In5N2Sb3 (Cm)

This crystal was built from Ga5As2Sb3 (Cm; itself made from GaSb by substitution) by replacing As by N, then replacing Ga by In.

r2SCAN: meta-GGA DFT (VASP), gave the structure
PBEsol: plane-wave DFT (VASP), relaxed for itself
PET-MAD-S 1.6: machine-learned potential, relaxed for itself

Computing times, on virtual CPUs of a shared Intel Xeon server
Method | k-points | One run
r2SCAN (VASP) | 8×8×8 | 4.6 min on 16 CPUs
PBEsol (VASP) | 8×8×8 | 2 min on 12 CPUs
PET-MAD-S 1.6 | n/a | under 1 s on 1 CPU
One run is the wall time to compute the 10-atom cell from scratch, at fixed geometry with those k-points, plus any analysis of its bands, orbitals and charges, which differs between methods.

The density of states is a broadened average over interpolated bands, and can be 20% or more from the value at the Fermi level itself.

Property | r2SCAN | PBEsol | PET-MAD-S 1.6
Formation energy (eV/atom) | 0.058 | 0.163 | 0.058
Volume per atom (Å³) | 25.63 | 25.17 | 25.39
Bulk modulus (GPa) | n/a | n/a | 63
Density of states at E_F (states/eV per atom) | 0.12 | 0.16 | n/a

It has no band gap in r2SCAN.

At 0 K, PET-MAD-S 1.6 finds no imaginary vibration in a supercell of 80 atoms. In r2SCAN it is unstable against its elements.

The crystal is monoclinic (Cm). Its primitive cell in fractional coordinates:
a, b, c = 4.162, 7.133, 9.418 Å; α, β, γ = 76.26°, 102.77°, 106.96°
In 0.9452 0.9561 0.9344
In 0.6165 0.8351 0.3979
In 0.1909 0.5402 0.8416
In 0.802 0.4515 0.1525
In 0.4493 0.2363 0.6623
N 0.7799 0.6293 0.9305
N 0.0098 0.2502 0.7694
Sb 0.5823 0.0533 0.1112
Sb 0.2233 0.8536 0.593
Sb 0.4008 0.4445 0.3572